Relaxed structures: Ni8AuCuSn2

In Ni8AuCuSn2, every Cu atom was replaced by Co, Pd, Ag or In. Each began in the structure of Ni8AuCuSn2, and the atoms and the lattice relaxed within its symmetry.

Ni8AuCuSn2 (P3m1), unstable to distortion according to a learned potential, relaxed in HSE06:
{"group": "P3m1", "cell": {"a": 4.138, "c": 10.198}, "sites": [["Au", "1a", 0, 0, 0.9988], ["Cu", "1b", "1/3", "2/3", 0.0823], ["Ni", "1a", 0, 0, 0.2533], ["Ni", "1a", 0, 0, 0.5003], ["Ni", "1a", 0, 0, 0.747], ["Ni", "1b", "1/3", "2/3", 0.5835], ["Ni", "1b", "1/3", "2/3", 0.8347], ["Ni", "1c", "2/3", "1/3", 0.1659], ["Ni", "1c", "2/3", "1/3", 0.4192], ["Ni", "1c", "2/3", "1/3", 0.9123], ["Sn", "1b", "1/3", "2/3", 0.3354], ["Sn", "1c", "2/3", "1/3", 0.6673]]}

Ni8AuPdSn2 (P3m1), unstable to distortion according to a learned potential, relaxed in HSE06:
{"group": "P3m1", "cell": {"a": 4.171, "c": 10.281}, "sites": [["Au", "1a", 0, 0, 0.9866], ["Ni", "1a", 0, 0, 0.2487], ["Ni", "1a", 0, 0, 0.4979], ["Ni", "1a", 0, 0, 0.7407], ["Ni", "1b", "1/3", "2/3", 0.587], ["Ni", "1b", "1/3", "2/3", 0.8321], ["Ni", "1c", "2/3", "1/3", 0.1751], ["Ni", "1c", "2/3", "1/3", 0.421], ["Ni", "1c", "2/3", "1/3", 0.9094], ["Pd", "1b", "1/3", "2/3", 0.0919], ["Sn", "1b", "1/3", "2/3", 0.3426], ["Sn", "1c", "2/3", "1/3", 0.6669]]}

Ni8AuAgSn2 (P3m1), unstable to distortion according to a learned potential, relaxed in HSE06:
{"group": "P3m1", "cell": {"a": 4.177, "c": 10.423}, "sites": [["Ag", "1b", "1/3", "2/3", 0.0875], ["Au", "1a", 0, 0, 0.9815], ["Ni", "1a", 0, 0, 0.2526], ["Ni", "1a", 0, 0, 0.4986], ["Ni", "1a", 0, 0, 0.7378], ["Ni", "1b", "1/3", "2/3", 0.5867], ["Ni", "1b", "1/3", "2/3", 0.828], ["Ni", "1c", "2/3", "1/3", 0.1845], ["Ni", "1c", "2/3", "1/3", 0.4252], ["Ni", "1c", "2/3", "1/3", 0.9057], ["Sn", "1b", "1/3", "2/3", 0.3456], ["Sn", "1c", "2/3", "1/3", 0.6664]]}

Ni8AuInSn2 (P3m1), unstable to distortion according to a learned potential, relaxed in HSE06:
{"group": "P3m1", "cell": {"a": 4.172, "c": 10.669}, "sites": [["Au", "1a", 0, 0, 0.9751], ["In", "1b", "1/3", "2/3", 0.0825], ["Ni", "1a", 0, 0, 0.2574], ["Ni", "1a", 0, 0, 0.5008], ["Ni", "1a", 0, 0, 0.7348], ["Ni", "1b", "1/3", "2/3", 0.589], ["Ni", "1b", "1/3", "2/3", 0.8253], ["Ni", "1c", "2/3", "1/3", 0.1887], ["Ni", "1c", "2/3", "1/3", 0.428], ["Ni", "1c", "2/3", "1/3", 0.8986], ["Sn", "1b", "1/3", "2/3", 0.3542], ["Sn", "1c", "2/3", "1/3", 0.6655]]}
